Relaxed structures: TaVO5

In TaVO5, every O atom was replaced by S or Se. Each began in the structure of TaVO5, and the atoms and the lattice relaxed within its symmetry.

TaVSe5 (Pm), relaxed in PBE (VASP):
{"group": "Pm", "cell": {"a": 7.265, "b": 3.917, "c": 9.05, "beta": 111.36}, "sites": [["Se", "1a", 0.1482, 0, 0.533], ["Se", "1a", 0.189, 0, 0.9251], ["Se", "1a", 0.7198, 0, 0.0814], ["Se", "1b", 0.4503, 0.5, 0.2977], ["Se", "1b", 0.6108, 0.5, 0.7357], ["Ta", "1a", 0.4171, 0, 0.7704], ["V", "1a", 0.4648, 0, 0.1567]]}
